Relaxed structures: Ru3Ag

Films of Ru3Ag with (110) faces were cut to different thicknesses. Each has the bulk's composition, and bare surfaces. Indices refer to the conventional cell of the ordered crystal (P4/mmm). On the cubic axes of the simpler crystal in which Ru and Ag aren't told apart, (110) is of the type {100}. The in-plane lattice was held at the bulk's, and all atoms relaxed.

The (110) surface of Ru3Ag (P4/mmm), 3.8 Å film, relaxed in PBEsol (VASP):
8
Lattice="7.8491 0 0 0 3.7994 0 0 0 14.8999" pbc="T T F"
Ag 0 1.9 6.409
Ru 2.06 0 6.635
Ru 5.79 0 6.635
Ru 3.925 1.9 6.651
Ru 3.925 0 8.249
Ru 2.06 1.9 8.265
Ru 5.79 1.9 8.265
Ag 0 0 8.491

The (110) surface of Ru3Ag (P4/mmm), 5.7 Å film, relaxed in PBEsol (VASP):
12
Lattice="7.8491 0 0 0 3.7994 0 0 0 16.7998" pbc="T T F"
Ag 0 1.9 6.393
Ru 2.166 0 6.54
Ru 5.683 0 6.54
Ru 3.925 1.9 6.651
Ag 0 0 8.4
Ru 3.925 0 8.4
Ru 2.123 1.9 8.4
Ru 5.726 1.9 8.4
Ru 3.925 1.9 10.149
Ru 2.166 0 10.259
Ru 5.683 0 10.259
Ag 0 1.9 10.407

The (110) surface of Ru3Ag (P4/mmm), 7.6 Å film, relaxed in PBEsol (VASP):
16
Lattice="7.8491 0 0 0 3.7994 0 0 0 18.6998" pbc="T T F"
Ag 0 1.9 6.34
Ru 2.188 0 6.555
Ru 5.661 0 6.555
Ru 3.925 1.9 6.681
Ag 0 0 8.339
Ru 3.925 0 8.41
Ru 2.092 1.9 8.374
Ru 5.757 1.9 8.374
Ru 2.092 0 10.326
Ru 5.757 0 10.326
Ru 3.925 1.9 10.29
Ag 0 1.9 10.361
Ru 3.925 0 12.019
Ru 2.188 1.9 12.145
Ru 5.661 1.9 12.145
Ag 0 0 12.36
